Relaxed structures: Ni2PtF8

Films of Ni2PtF8 were cut with (001), (100) or (110) faces. Each has the bulk's composition, and bare surfaces. Indices refer to the conventional cell of the ordered crystal (C2/m). The in-plane lattice was held at the bulk's, and all atoms relaxed.

The (100) surface of Ni2PtF8 (C2/m), 9.2 Å film, spin-polarized, not the ground state, relaxed in HSE06:
22
Lattice="6.7784 0 0 0 4.1854 0 0 0 20.899" pbc="T T F"
F 3.389 2.816 6.533
F 1.963 0.66 7.119
F 4.816 0.66 7.119
Ni 0 0.685 7.178
F 0 2.791 7.243
Pt 3.389 3.894 8.072
F 2.01 2.933 9.031
F 4.769 2.933 9.031
F 0 0.774 9.099
Ni 0 2.887 9.269
F 3.389 0.825 9.7
F 0 2.713 11.199
Ni 3.389 0.65 11.63
F 3.389 2.763 11.8
F 1.379 0.605 11.868
F 5.399 0.605 11.868
Pt 0 3.829 12.827
F 3.389 0.746 13.656
Ni 3.389 2.852 13.721
F 1.427 2.877 13.78
F 5.352 2.877 13.78
F 0 0.722 14.366

The (100) surface of Ni2PtF8 (C2/m), 9.2 Å film, spin-polarized, not the ground state, relaxed in PBEsol:
22
Lattice="6.6515 0 0 0 4.1607 0 0 0 20.899" pbc="T T F"
F 3.326 2.838 6.531
F 1.92 0.718 7.115
F 4.732 0.718 7.115
Ni 0 0.698 7.21
F 0 2.801 7.255
Pt 3.326 3.897 8.102
F 0 0.805 9.116
F 1.961 2.909 9.099
F 4.691 2.909 9.099
Ni 0 2.94 9.254
F 3.326 0.847 9.746
F 0 2.67 11.153
Ni 3.326 0.577 11.645
F 1.365 0.608 11.8
F 5.286 0.608 11.8
F 3.326 2.712 11.783
Pt 0 3.781 12.797
F 3.326 0.715 13.644
Ni 3.326 2.818 13.689
F 1.406 2.799 13.784
F 5.246 2.799 13.784
F 0 0.679 14.368

The (100) surface of Ni2PtF8 (C2/m), 9.2 Å film, spin-polarized, not the ground state, relaxed in r2SCAN:
22
Lattice="6.7119 0 0 0 4.1402 0 0 0 20.899" pbc="T T F"
F 3.356 2.805 6.519
F 1.936 0.703 7.116
F 4.776 0.703 7.116
Ni 0 0.703 7.188
F 0 2.787 7.239
Pt 3.356 3.869 8.085
F 0 0.79 9.111
F 1.98 2.891 9.067
F 4.732 2.891 9.067
Ni 0 2.883 9.261
F 3.356 0.839 9.729
F 0 2.661 11.17
Ni 3.356 0.616 11.638
F 1.376 0.608 11.832
F 5.336 0.608 11.832
F 3.356 2.709 11.788
Pt 0 3.771 12.814
F 3.356 0.712 13.66
Ni 3.356 2.796 13.711
F 1.42 2.797 13.783
F 5.292 2.797 13.783
F 0 0.694 14.38

The (110) surface of Ni2PtF8 (C2/m), 10.8 Å film, spin-polarized, not the ground state, relaxed in HSE06:
22
Lattice="4.1855 0.0281 0 -0.1773 5.7521 0 0 0 22.7735" pbc="T T F"
F 0.951 4.76 6.238
Ni 3.317 4.776 6.685
F 0.687 1.978 6.986
F 2.914 0.555 7.683
F 2.934 3.408 7.973
Pt 3.956 1.889 8.634
F 0.781 0.32 9.217
F 0.82 3.204 9.532
F 2.968 1.851 10.339
Ni 0.618 4.741 10.767
F 2.734 4.926 10.843
F 0.84 0.582 11.93
Ni 2.956 0.767 12.007
F 0.606 3.656 12.434
F 2.754 2.303 13.242
F 2.794 5.187 13.556
Pt 3.804 3.647 14.139
F 0.641 2.1 14.8
F 0.66 4.953 15.091
F 2.887 3.529 15.788
Ni 0.257 0.731 16.088
F 2.624 0.747 16.535

The (110) surface of Ni2PtF8 (C2/m), 10.8 Å film, spin-polarized, not the ground state, relaxed in PBEsol:
22
Lattice="4.1607 -0.0001 0 -0.2148 5.6939 0 0 0 22.7735" pbc="T T F"
F 1.039 4.664 6.273
Ni 3.463 4.693 6.778
F 0.693 1.911 7.012
F 2.903 0.456 7.712
F 2.909 3.355 8.005
Pt 3.932 1.82 8.673
F 0.802 0.255 9.241
F 0.826 3.196 9.564
F 2.929 1.842 10.392
Ni 0.551 4.688 10.774
F 2.679 4.86 10.843
F 0.837 0.566 11.93
Ni 2.966 0.739 12
F 0.588 3.585 12.382
F 2.69 2.231 13.209
F 2.714 5.172 13.532
Pt 3.746 3.607 14.1
F 0.608 2.072 14.768
F 0.614 4.971 15.062
F 2.823 3.516 15.762
Ni 0.054 0.734 15.995
F 2.477 0.763 16.5

The (110) surface of Ni2PtF8 (C2/m), 10.8 Å film, spin-polarized, not the ground state, relaxed in r2SCAN:
22
Lattice="4.1402 0.0116 0 -0.1977 5.7155 0 0 0 22.7735" pbc="T T F"
F 0.991 4.706 6.304
Ni 3.294 4.725 6.718
F 0.675 1.955 6.983
F 2.86 0.516 7.698
F 2.884 3.395 8.018
Pt 3.912 1.855 8.656
F 0.788 0.276 9.22
F 0.836 3.194 9.555
F 2.926 1.846 10.381
Ni 0.586 4.711 10.764
F 2.68 4.875 10.838
F 0.835 0.582 11.935
Ni 2.929 0.747 12.009
F 0.588 3.612 12.393
F 2.679 2.263 13.218
F 2.726 5.182 13.554
Pt 3.742 3.614 14.117
F 0.63 2.062 14.755
F 0.655 4.942 15.076
F 2.839 3.503 15.79
Ni 0.22 0.733 16.056
F 2.524 0.751 16.469
